Computed properties of Sn4Ge3Si3 (Imm2)

The starting structure is that of Si (Fd-3m), with 2/5 of the Si replaced by Sn and 3/10 of the Si replaced by Ge in one ordered arrangement.

How was it computed?
Structure relaxed by PBE in the program VASP. Relaxed separately: the machine-learned potential PET-OMAD-S.

Computing times, on virtual CPUs of a shared server
Method | k-points | One run
PBE (VASP) | 7×7×7 | 3.2 min on 4 CPUs
r2SCAN (VASP) | 7×7×7 | 4.9 min on 2 CPUs
PET-OMAD-S | n/a | under 1 s on 1 CPU
One run is the wall time to compute the 10-atom cell from scratch, at fixed geometry with those k-points, plus any analysis of its bands, orbitals and charges, which differs between methods.

The density of states is a broadened average over interpolated bands, and can be 20% or more from the value at the Fermi level itself. The orbitals' densities at the program's own Fermi level add up to more than the PBE density of states. Two such values in three are over 10% too low, and some by half.

Where are the atoms?
The crystal is orthorhombic, Imm2 (No. 44), with a = 4.242 Å, b = 4.269 Å, c = 30.322 Å. Its sites are Si 2a (0, 0, 0.3015), 2a (0, 0, 0.7004), 2b (1/2, 0, 0.0535); Ge 2b (0, 1/2, 0.3448), 2a (0, 0, 0.8910), 2b (0, 1/2, 0.1570); Sn 2b (1/2, 0, 0.2508), 2a (0, 0, 0.1042), 2b (1/2, 0, 0.4430), 2a (0, 0, 0.5038).

What is known of its stability?
At 0 K, PET-OMAD-S finds no imaginary vibration in a supercell of 40 atoms. In PBE it is unstable against its elements.

What does the calculation predict?
Formation energy (eV/atom): PBE gives 0.117, PET-OMAD-S gives 0.101
Volume per atom (Å³): PBE gives 27.46, PET-OMAD-S gives 26.30
Bulk modulus (GPa): PET-OMAD-S gives 57
Density of states at E_F (states/eV per atom): PBE gives 0.08

It has no band gap in PBE.